Relaxed structures: KNbO3

In KNbO3, one O atom in 24 (6-fold site) was replaced by N or Cl. All runs used one cell of 40 atoms, in which the atoms and the lattice relaxed.

N substituting for O (6-fold site) in KNbO3 (P4mm), 1 in 24, spin-polarized, relaxed in PBE:
{"group": "I4mm", "cell": {"a": 11.324, "c": 8.409}, "sites": [["K", "8d", 0, 0.2494, 0.2475], ["K", "8d", 0, 0.2519, 0.7479], ["N", "2a", 0, 0, 0.7653], ["Nb", "2a", 0, 0, 0.4934], ["Nb", "2a", 0, 0, 0.9906], ["Nb", "4b", 0, 0.5, 0.4884], ["Nb", "8c", 0.2496, 0.2496, 0.4885], ["O", "2a", 0, 0, 0.2722], ["O", "4b", 0, 0.5, 0.27], ["O", "8c", 0.1255, 0.1255, 0.5141], ["O", "8c", 0.1256, 0.1256, 0.0118], ["O", "8c", 0.2494, 0.2494, 0.2696], ["O", "16e", 0.1249, 0.375, 0.5131]]}

Cl substituting for O (6-fold site) in KNbO3 (P4mm), 1 in 24, relaxed in PBE:
{"group": "I4mm", "cell": {"a": 11.174, "c": 9.307}, "sites": [["Cl", "2a", 0, 0, 0.7679], ["K", "8d", 0, 0.2594, 0.7287], ["K", "8d", 0, 0.2596, 0.2414], ["Nb", "2a", 0, 0, 0.0488], ["Nb", "2a", 0, 0, 0.4693], ["Nb", "4b", 0, 0.5, 0.4797], ["Nb", "8c", 0.2483, 0.2483, 0.9785], ["O", "2a", 0, 0, 0.2619], ["O", "4b", 0, 0.5, 0.2857], ["O", "8c", 0.1239, 0.1239, 0.4978], ["O", "8c", 0.1244, 0.1244, 0.0318], ["O", "8c", 0.2423, 0.2423, 0.7858], ["O", "16e", 0.1251, 0.3747, 0.0158]]}
